Relaxed structures: Sc4GeSe3

One point defect at a time was put into Sc4GeSe3: Se vacancy (site 1 of 2); N interstitial. The perfect cell has 32 atoms. Its lattice was held, and the atoms relaxed.

A neutral Se vacancy (site 1 of 2) in Sc4GeSe3 (I4/mmm), 32-atom cell, relaxed in r2SCAN:
{"group": "I4/mmm", "cell": {"a": 7.726, "c": 22.014}, "sites": [["Ge", "4c", 0, 0.5, 0], ["Ge", "4e", 0, 0, 0.2497], ["Sc", "4e", 0, 0, 0.1297], ["Sc", "4e", 0, 0, 0.3714], ["Sc", "8f", 0.25, 0.25, 0.25], ["Sc", "8g", 0, 0.5, 0.1191], ["Sc", "8h", 0.2493, 0.2493, 0.5], ["Se", "2b", 0, 0, 0.5], ["Se", "4d", 0, 0.5, 0.25], ["Se", "16m", 0.2491, 0.2491, 0.125]]}

A neutral Se vacancy (site 1 of 2) in Sc4GeSe3 (I4/mmm), 32-atom cell, relaxed in PBEsol:
{"group": "I4/mmm", "cell": {"a": 7.638, "c": 21.714}, "sites": [["Ge", "4c", 0, 0.5, 0], ["Ge", "4e", 0, 0, 0.2495], ["Sc", "4e", 0, 0, 0.1284], ["Sc", "4e", 0, 0, 0.3725], ["Sc", "8f", 0.25, 0.25, 0.25], ["Sc", "8g", 0, 0.5, 0.1204], ["Sc", "8h", 0.249, 0.249, 0.5], ["Se", "2b", 0, 0, 0.5], ["Se", "4d", 0, 0.5, 0.25], ["Se", "16m", 0.249, 0.249, 0.1249]]}

A neutral N interstitial in Sc4GeSe3 (I4/mmm), 32-atom cell, relaxed in r2SCAN:
33
Lattice="5.4633 -5.4633 0 5.4633 5.4633 0 -5.4633 0 11.0071" pbc="T T T"
Se 2.774 -2.69 0.031
Ge 5.4 -0.063 0.013
Sc 8.056 0.045 0.001
Sc 5.508 2.592 0.001
Sc 5.54 -2.872 0.067
Sc 2.591 0.077 0.067
N 0.911 0.911 0.892
Sc 0.088 0.088 2.526
Sc 5.537 0.074 2.649
Se 8.257 0.024 2.767
Se 5.488 2.793 2.767
Sc 2.759 -2.705 2.904
Se 5.465 -2.616 2.893
Se 2.847 0.002 2.893
Sc 2.733 2.733 2.892
Sc 0.03 -2.703 5.547
Ge 2.753 -2.711 5.541
Sc -2.703 0.03 5.547
Se 0.026 0.026 5.487
Se 5.502 0.039 5.471
Ge 2.763 2.763 5.528
Sc 2.767 0.025 5.586
Sc 0.025 2.767 5.586
Sc 2.762 -2.701 8.173
Sc 5.459 -0.004 8.198
Sc 2.746 2.746 8.172
Se 0.021 -2.722 8.297
Se -2.722 0.021 8.297
Sc 0.024 0.024 8.341
Se 2.73 0.025 8.281
Se 0.025 2.73 8.281
Ge 5.262 -0.201 10.814
Se 2.841 -2.622 10.972

A neutral N interstitial in Sc4GeSe3 (I4/mmm), 32-atom cell, relaxed in PBEsol:
33
Lattice="5.401 -5.401 0 5.401 5.401 0 -5.401 0 10.8571" pbc="T T T"
Ge 5.396 -0.005 0.005
Sc 8.05 0.107 0.039
Sc 5.508 2.649 0.039
Sc 5.505 -2.744 0.086
Sc 2.657 0.104 0.086
N 1.094 1.094 1.09
Sc 2.4 2.4 2.506
Sc 0.083 0.083 2.595
Sc 5.47 0.069 2.621
Se 8.14 -0.119 2.736
Se 5.282 2.739 2.736
Sc 2.596 -2.805 2.793
Se 5.223 -2.578 2.893
Se 2.823 -0.178 2.893
Ge 2.696 2.696 5.331
Ge 2.689 -2.712 5.443
Se 0.002 0.002 5.421
Se 5.412 0.011 5.424
Sc -0.003 -2.702 5.466
Sc -2.702 -0.003 5.466
Sc 2.709 0.006 5.526
Sc 0.006 2.709 5.526
Sc 2.725 -2.676 8.042
Sc 2.727 2.727 8.007
Sc 5.459 0.058 8.147
Se 0.026 -2.646 8.182
Se -2.646 0.026 8.182
Se 2.751 0.041 8.19
Sc 0.063 0.063 8.213
Se 0.041 2.751 8.19
Se 2.878 -2.523 10.713
Se -2.622 -2.622 10.845
Ge 5.348 -0.053 10.787
